ScTaO4 (P-6m2)

ScTaO4 was built from ScTaS4 (P-6m2; itself made from MoS2 by substitution) by replacing S by O.

PBE+D3(BJ): plane-wave DFT (VASP), gave the structure

Computing times, on virtual CPUs of a shared server
Method | k-points | One run
PBE+D3(BJ) (VASP) | 16×16×4 | 1.8 min on 1 CPU
One run is the wall time to compute the 6-atom cell from scratch, at fixed geometry with those k-points, plus any analysis of its bands, orbitals and charges, which differs between methods.

The density of states is a broadened average over interpolated bands, and can be 20% or more from the value at the Fermi level itself.

Formation energy (eV/atom): PBE+D3(BJ) gives −2.298
Volume per atom (Å³): PBE+D3(BJ) gives 11.24
Density of states at E_F (states/eV per atom): PBE+D3(BJ) gives 0.41

It has no band gap in PBE+D3(BJ), and the states at the Fermi level are mainly O p and Ta d.

data_ScTaO4
_symmetry_space_group_name_H-M 'P-6m2'
_symmetry_Int_Tables_number 187
_cell_length_a 3.104
_cell_length_b 3.104
_cell_length_c 8.083
_cell_angle_alpha 90
_cell_angle_beta 90
_cell_angle_gamma 120
loop_
_atom_site_label
_atom_site_fract_x
_atom_site_fract_y
_atom_site_fract_z
O1 0.6667 0.3333 0.3613
O2 0.3333 0.6667 0.1327
Sc1 0.6667 0.3333 0
Ta1 0.3333 0.6667 0.5